Relaxed structures: Fe3Ge

Films of Fe3Ge with (10-10) faces were cut to different thicknesses. Each has the bulk's composition, and bare surfaces. The in-plane lattice was held at the bulk's, and all atoms relaxed.

The (10-10) surface of Fe3Ge (P63/mmc), 4.4 Å film, spin-polarized, relaxed in PBEsol:
8
Lattice="5.0574 0 0 0 4.1443 0 0 0 15.9199" pbc="T T F"
Ge 0 3.108 6.509
Fe 2.529 3.108 6.878
Fe 1.235 1.036 7.113
Fe 3.822 1.036 7.113
Fe 1.235 3.108 8.807
Fe 3.822 3.108 8.807
Fe 2.529 1.036 9.042
Ge 0 1.036 9.411

The (10-10) surface of Fe3Ge (P63/mmc), 8.8 Å film, spin-polarized, relaxed in PBEsol:
16
Lattice="5.0574 0 0 0 4.1443 0 0 0 20.2997" pbc="T T F"
Ge 0 3.108 6.508
Fe 2.529 3.108 6.711
Fe 1.298 1.036 7.232
Fe 3.759 1.036 7.232
Fe 1.279 3.108 8.705
Fe 3.779 3.108 8.705
Fe 2.529 1.036 9.343
Ge 0 1.036 9.413
Ge 2.529 3.108 10.886
Fe 0 3.108 10.956
Fe 1.25 1.036 11.595
Fe 3.807 1.036 11.595
Fe 1.23 3.108 13.068
Fe 3.827 3.108 13.068
Fe 0 1.036 13.589
Ge 2.529 1.036 13.792

The (10-10) surface of Fe3Ge (P63/mmc), 13.1 Å film, spin-polarized, relaxed in PBEsol:
24
Lattice="5.0574 0 0 0 4.1443 0 0 0 24.6795" pbc="T T F"
Ge 0 3.108 6.496
Fe 2.529 3.108 6.693
Fe 1.309 1.036 7.231
Fe 3.749 1.036 7.231
Fe 1.278 3.108 8.696
Fe 3.779 3.108 8.696
Ge 0 1.036 9.41
Fe 2.529 1.036 9.372
Fe 0 3.108 10.935
Ge 2.529 3.108 10.879
Fe 1.232 1.036 11.626
Fe 3.825 1.036 11.626
Fe 1.232 3.108 13.054
Fe 3.825 3.108 13.054
Fe 0 1.036 13.744
Ge 2.529 1.036 13.8
Ge 0 3.108 15.27
Fe 2.529 3.108 15.308
Fe 1.278 1.036 15.983
Fe 3.779 1.036 15.983
Fe 1.309 3.108 17.448
Fe 3.749 3.108 17.448
Fe 2.529 1.036 17.986
Ge 0 1.036 18.184
